Ta2TiVB4 (P2/m)

Ta2TiVB4 was derived from Ta2TiVC4 (P2/m; itself made from VTaC2 by substitution) by replacing C by B.

How was it computed?
The geometry is from PBEsol (GPAW, 550 eV cutoff) under symmetry constraints. Values from the machine-learned potential PET-OMat-S follow a separate relaxation.

Computing times, on virtual CPUs of a shared server
Method | k-points | One run
PBEsol (GPAW) | 7×11×7 | 2.3 min on 6 CPUs
PET-OMat-S | n/a | under 1 s on 1 CPU
One run is the wall time to compute the 8-atom cell from scratch, at fixed geometry with those k-points, plus any analysis of its bands, orbitals and charges, which differs between methods.

The density of states is a broadened average over interpolated bands, and can be 20% or more from the value at the Fermi level itself.

Where are the atoms?
The crystal is monoclinic (P2/m). Its primitive cell in POSCAR format:
Ta2TiVB4
1.0
-1.8277 5.1277 0
0 0 3.1733
5.494 0.0006 0
B Ti V Ta
4 1 1 2
Direct
0.7642 0 0.2596
0.2358 0 0.7404
0.7602 0.5 0.748
0.2398 0.5 0.252
0 0 0
0 0.5 0.5
0.5 0 0.5
0.5 0.5 0

What does the calculation predict?
Method | Formation energy (eV/atom) | Volume per atom (Å³) | Bulk modulus (GPa) | Density of states at E_F (states/eV per atom)
PBEsol | −0.530 | 11.18 | n/a | 0.27
PET-OMat-S | −0.531 | 11.41 | 218 | n/a

It has no band gap in PBEsol.

What is known of its stability?
At 0 K, PET-OMat-S finds no imaginary vibration in a supercell of 32 atoms.